Relaxed structures: RbLiCl2

One point defect at a time was put into RbLiCl2: Li vacancy; Cl-on-Li antisite; Rb vacancy. The perfect cell has 48 atoms. Its lattice was held, and the atoms relaxed.

RbLiCl2 (Cmcm), relaxed in r2SCAN (our DFT code):
{"group": "Cmcm", "cell": {"a": 4.126, "b": 14.451, "c": 7.188}, "sites": [["Cl", "4a", 0, 0, 0], ["Cl", "4c", 0, 0.3103, 0.75], ["Li", "4c", 0, 0.1037, 0.25], ["Rb", "4c", 0, 0.3704, 0.25]]}

RbLiCl2 (Cmcm), relaxed in PBEsol (GPAW):
{"group": "Cmcm", "cell": {"a": 4.105, "b": 14.293, "c": 7.125}, "sites": [["Cl", "4a", 0, 0, 0], ["Cl", "4c", 0, 0.3073, 0.75], ["Li", "4c", 0, 0.1064, 0.25], ["Rb", "4c", 0, 0.3721, 0.25]]}

RbLiCl2 (Cmcm), relaxed in r2SCAN+D3(BJ) (our DFT code):
{"group": "Cmcm", "cell": {"a": 4.086, "b": 14.363, "c": 7.104}, "sites": [["Cl", "4a", 0, 0, 0], ["Cl", "4c", 0, 0.3095, 0.75], ["Li", "4c", 0, 0.1043, 0.25], ["Rb", "4c", 0, 0.3701, 0.25]]}

A neutral Li vacancy in RbLiCl2 (Cmcm), 48-atom cell, spin-polarized, relaxed in r2SCAN (our DFT code):
{"group": "Imm2", "cell": {"a": 12.379, "b": 14.377, "c": 14.451}, "sites": [["Cl", "2a", 0, 0, 0.3622], ["Cl", "2b", 0, 0.5, 0.3552], ["Cl", "4c", 0.1647, 0, 0.8494], ["Cl", "4c", 0.1881, 0.5, 0.8668], ["Cl", "4d", 0, 0.1393, 0.6708], ["Cl", "4d", 0, 0.249, 0.9756], ["Cl", "4d", 0, 0.4059, 0.6661], ["Cl", "8e", 0.1622, 0.1234, 0.1654], ["Cl", "8e", 0.1656, 0.2607, 0.4792], ["Cl", "8e", 0.1678, 0.3734, 0.1662], ["Li", "2a", 0, 0, 0.7673], ["Li", "4c", 0.161, 0, 0.2732], ["Li", "4c", 0.1657, 0.5, 0.2672], ["Li", "4d", 0, 0.2572, 0.5588], ["Li", "8e", 0.1649, 0.2489, 0.0636], ["Rb", "2a", 0, 0, 0.0317], ["Rb", "2b", 0, 0.5, 0.0252], ["Rb", "4c", 0.1624, 0, 0.5444], ["Rb", "4c", 0.1785, 0.5, 0.5277], ["Rb", "4d", 0, 0.252, 0.2957], ["Rb", "8e", 0.1691, 0.2662, 0.7994]]}

A neutral Li vacancy in RbLiCl2 (Cmcm), 48-atom cell, spin-polarized, relaxed in PBEsol (GPAW):
{"group": "Imm2", "cell": {"a": 12.315, "b": 14.25, "c": 14.293}, "sites": [["Cl", "2a", 0, 0, 0.3647], ["Cl", "2b", 0, 0.5, 0.3591], ["Cl", "4c", 0.1663, 0, 0.8566], ["Cl", "4c", 0.1853, 0.5, 0.8656], ["Cl", "4d", 0, 0.1327, 0.6701], ["Cl", "4d", 0, 0.2518, 0.9727], ["Cl", "4d", 0, 0.3852, 0.6649], ["Cl", "8e", 0.1614, 0.1243, 0.1651], ["Cl", "8e", 0.1667, 0.255, 0.4752], ["Cl", "8e", 0.1676, 0.3743, 0.1666], ["Li", "2a", 0, 0, 0.7732], ["Li", "4c", 0.1596, 0, 0.2732], ["Li", "4c", 0.1662, 0.5, 0.272], ["Li", "4d", 0, 0.2557, 0.5586], ["Li", "8e", 0.1652, 0.25, 0.0601], ["Rb", "2a", 0, 0, 0.0338], ["Rb", "2b", 0, 0.5, 0.0276], ["Rb", "4c", 0.1638, 0, 0.5442], ["Rb", "4c", 0.1708, 0.5, 0.5369], ["Rb", "4d", 0, 0.2532, 0.2949], ["Rb", "8e", 0.1675, 0.2633, 0.7955]]}

A neutral Li vacancy in RbLiCl2 (Cmcm), 48-atom cell, spin-polarized, relaxed in r2SCAN+D3(BJ) (our DFT code):
{"group": "Imm2", "cell": {"a": 12.259, "b": 14.209, "c": 14.363}, "sites": [["Cl", "2a", 0, 0, 0.3625], ["Cl", "2b", 0, 0.5, 0.3568], ["Cl", "4c", 0.1648, 0, 0.8499], ["Cl", "4c", 0.1865, 0.5, 0.8663], ["Cl", "4d", 0, 0.139, 0.6706], ["Cl", "4d", 0, 0.2487, 0.9748], ["Cl", "4d", 0, 0.4049, 0.6677], ["Cl", "8e", 0.1621, 0.1235, 0.1652], ["Cl", "8e", 0.1658, 0.2599, 0.4786], ["Cl", "8e", 0.1675, 0.3735, 0.1664], ["Li", "2a", 0, 0, 0.7671], ["Li", "4c", 0.1614, 0, 0.2732], ["Li", "4c", 0.1654, 0.5, 0.2681], ["Li", "4d", 0, 0.2576, 0.5588], ["Li", "8e", 0.1647, 0.2492, 0.0629], ["Rb", "2a", 0, 0, 0.0309], ["Rb", "2b", 0, 0.5, 0.0257], ["Rb", "4c", 0.1625, 0, 0.5438], ["Rb", "4c", 0.1782, 0.5, 0.5283], ["Rb", "4d", 0, 0.2513, 0.2964], ["Rb", "8e", 0.169, 0.2655, 0.7992]]}

A neutral Cl-on-Li antisite in RbLiCl2 (Cmcm), 48-atom cell, relaxed in r2SCAN (our DFT code):
{"group": "Imm2", "cell": {"a": 12.379, "b": 14.377, "c": 14.451}, "sites": [["Cl", "2a", 0, 0, 0.3548], ["Cl", "2b", 0, 0.5, 0.352], ["Cl", "2b", 0, 0.5, 0.8483], ["Cl", "4c", 0.1652, 0, 0.8592], ["Cl", "4c", 0.1846, 0.5, 0.858], ["Cl", "4d", 0, 0.124, 0.6691], ["Cl", "4d", 0, 0.2594, 0.9781], ["Cl", "4d", 0, 0.3691, 0.6492], ["Cl", "8e", 0.1641, 0.1261, 0.1611], ["Cl", "8e", 0.1694, 0.2354, 0.4709], ["Cl", "8e", 0.1731, 0.3737, 0.1716], ["Li", "2a", 0, 0, 0.7725], ["Li", "4c", 0.1505, 0, 0.2568], ["Li", "4c", 0.172, 0.5, 0.2743], ["Li", "4d", 0, 0.2431, 0.5567], ["Li", "8e", 0.1683, 0.2544, 0.0602], ["Rb", "2a", 0, 0, 0.0316], ["Rb", "2b", 0, 0.5, 0.0642], ["Rb", "4c", 0.1624, 0, 0.543], ["Rb", "4c", 0.163, 0.5, 0.5378], ["Rb", "4d", 0, 0.2515, 0.295], ["Rb", "8e", 0.1605, 0.2586, 0.7918]]}

A neutral Cl-on-Li antisite in RbLiCl2 (Cmcm), 48-atom cell, relaxed in PBEsol (GPAW):
{"group": "Imm2", "cell": {"a": 12.315, "b": 14.25, "c": 14.293}, "sites": [["Cl", "2a", 0, 0, 0.3585], ["Cl", "2b", 0, 0.5, 0.3548], ["Cl", "2b", 0, 0.5, 0.8497], ["Cl", "4c", 0.1654, 0, 0.8625], ["Cl", "4c", 0.1842, 0.5, 0.8599], ["Cl", "4d", 0, 0.1241, 0.6695], ["Cl", "4d", 0, 0.259, 0.9751], ["Cl", "4d", 0, 0.3695, 0.6497], ["Cl", "8e", 0.1642, 0.1263, 0.1609], ["Cl", "8e", 0.169, 0.2339, 0.468], ["Cl", "8e", 0.1731, 0.3737, 0.1716], ["Li", "2a", 0, 0, 0.7755], ["Li", "4c", 0.1511, 0, 0.2597], ["Li", "4c", 0.1718, 0.5, 0.2767], ["Li", "4d", 0, 0.2428, 0.5542], ["Li", "8e", 0.1684, 0.2545, 0.0574], ["Rb", "2a", 0, 0, 0.0336], ["Rb", "2b", 0, 0.5, 0.0658], ["Rb", "4c", 0.1624, 0, 0.5446], ["Rb", "4c", 0.1629, 0.5, 0.5397], ["Rb", "4d", 0, 0.2514, 0.2933], ["Rb", "8e", 0.1607, 0.2586, 0.7901]]}

A neutral Cl-on-Li antisite in RbLiCl2 (Cmcm), 48-atom cell, relaxed in r2SCAN+D3(BJ) (our DFT code):
{"group": "Imm2", "cell": {"a": 12.259, "b": 14.209, "c": 14.363}, "sites": [["Cl", "2a", 0, 0, 0.3561], ["Cl", "2b", 0, 0.5, 0.3525], ["Cl", "2b", 0, 0.5, 0.8483], ["Cl", "4c", 0.1651, 0, 0.8596], ["Cl", "4c", 0.1858, 0.5, 0.8586], ["Cl", "4d", 0, 0.1244, 0.6691], ["Cl", "4d", 0, 0.2593, 0.9776], ["Cl", "4d", 0, 0.3702, 0.6499], ["Cl", "8e", 0.1641, 0.1262, 0.1612], ["Cl", "8e", 0.1691, 0.2366, 0.4702], ["Cl", "8e", 0.1736, 0.3737, 0.1714], ["Li", "2a", 0, 0, 0.7728], ["Li", "4c", 0.1507, 0, 0.2576], ["Li", "4c", 0.172, 0.5, 0.2745], ["Li", "4d", 0, 0.2439, 0.5564], ["Li", "8e", 0.1685, 0.2541, 0.0597], ["Rb", "2a", 0, 0, 0.0318], ["Rb", "2b", 0, 0.5, 0.0635], ["Rb", "4c", 0.162, 0, 0.5427], ["Rb", "4c", 0.1635, 0.5, 0.5369], ["Rb", "4d", 0, 0.2518, 0.295], ["Rb", "8e", 0.1604, 0.2587, 0.7923]]}

A neutral Rb vacancy in RbLiCl2 (Cmcm), 48-atom cell, spin-polarized, relaxed in r2SCAN (our DFT code):
{"group": "Imm2", "cell": {"a": 12.379, "b": 14.377, "c": 14.451}, "sites": [["Cl", "2a", 0, 0, 0.36], ["Cl", "2b", 0, 0.5, 0.3616], ["Cl", "4c", 0.1693, 0, 0.8535], ["Cl", "4c", 0.1718, 0.5, 0.8504], ["Cl", "4d", 0, 0.1243, 0.6651], ["Cl", "4d", 0, 0.2322, 0.9716], ["Cl", "4d", 0, 0.3755, 0.6671], ["Cl", "8e", 0.1628, 0.3721, 0.1696], ["Cl", "8e", 0.1634, 0.1254, 0.1664], ["Cl", "8e", 0.1685, 0.2507, 0.4789], ["Li", "2a", 0, 0, 0.7706], ["Li", "2b", 0, 0.5, 0.7781], ["Li", "4c", 0.161, 0.5, 0.2706], ["Li", "4c", 0.1633, 0, 0.2718], ["Li", "4d", 0, 0.25, 0.5625], ["Li", "8e", 0.1602, 0.2516, 0.0596], ["Rb", "2a", 0, 0, 0.0314], ["Rb", "4c", 0.1683, 0.5, 0.5383], ["Rb", "4c", 0.1787, 0, 0.5371], ["Rb", "4d", 0, 0.249, 0.3011], ["Rb", "8e", 0.1668, 0.2513, 0.7961]]}

A neutral Rb vacancy in RbLiCl2 (Cmcm), 48-atom cell, spin-polarized, relaxed in PBEsol (GPAW):
{"group": "Imm2", "cell": {"a": 12.315, "b": 14.25, "c": 14.293}, "sites": [["Cl", "2a", 0, 0, 0.3635], ["Cl", "2b", 0, 0.5, 0.3648], ["Cl", "4c", 0.1694, 0, 0.8563], ["Cl", "4c", 0.1721, 0.5, 0.8535], ["Cl", "4d", 0, 0.1244, 0.6653], ["Cl", "4d", 0, 0.2322, 0.9679], ["Cl", "4d", 0, 0.3759, 0.6675], ["Cl", "8e", 0.163, 0.1254, 0.166], ["Cl", "8e", 0.1637, 0.3717, 0.17], ["Cl", "8e", 0.1684, 0.2512, 0.4762], ["Li", "2a", 0, 0, 0.7734], ["Li", "2b", 0, 0.5, 0.7813], ["Li", "4c", 0.1611, 0.5, 0.2729], ["Li", "4c", 0.1626, 0, 0.2741], ["Li", "4d", 0, 0.2502, 0.5601], ["Li", "8e", 0.1602, 0.252, 0.0572], ["Rb", "2a", 0, 0, 0.0323], ["Rb", "4c", 0.1683, 0.5, 0.5399], ["Rb", "4c", 0.1786, 0, 0.5391], ["Rb", "4d", 0, 0.2495, 0.2994], ["Rb", "8e", 0.1671, 0.2516, 0.7943]]}

A neutral Rb vacancy in RbLiCl2 (Cmcm), 48-atom cell, spin-polarized, relaxed in r2SCAN+D3(BJ) (our DFT code):
{"group": "Imm2", "cell": {"a": 12.259, "b": 14.209, "c": 14.363}, "sites": [["Cl", "2a", 0, 0, 0.3611], ["Cl", "2b", 0, 0.5, 0.3627], ["Cl", "4c", 0.1696, 0, 0.854], ["Cl", "4c", 0.1714, 0.5, 0.8524], ["Cl", "4d", 0, 0.1243, 0.6651], ["Cl", "4d", 0, 0.2312, 0.9701], ["Cl", "4d", 0, 0.3757, 0.6674], ["Cl", "8e", 0.1613, 0.3729, 0.1686], ["Cl", "8e", 0.1631, 0.1256, 0.1665], ["Cl", "8e", 0.1686, 0.251, 0.4783], ["Li", "2a", 0, 0, 0.7714], ["Li", "2b", 0, 0.5, 0.7793], ["Li", "4c", 0.1608, 0.5, 0.2712], ["Li", "4c", 0.1637, 0, 0.2729], ["Li", "4d", 0, 0.2503, 0.5621], ["Li", "8e", 0.1598, 0.2519, 0.0585], ["Rb", "2a", 0, 0, 0.0313], ["Rb", "4c", 0.1686, 0.5, 0.5383], ["Rb", "4c", 0.1782, 0, 0.5372], ["Rb", "4d", 0, 0.249, 0.3016], ["Rb", "8e", 0.1672, 0.251, 0.7959]]}
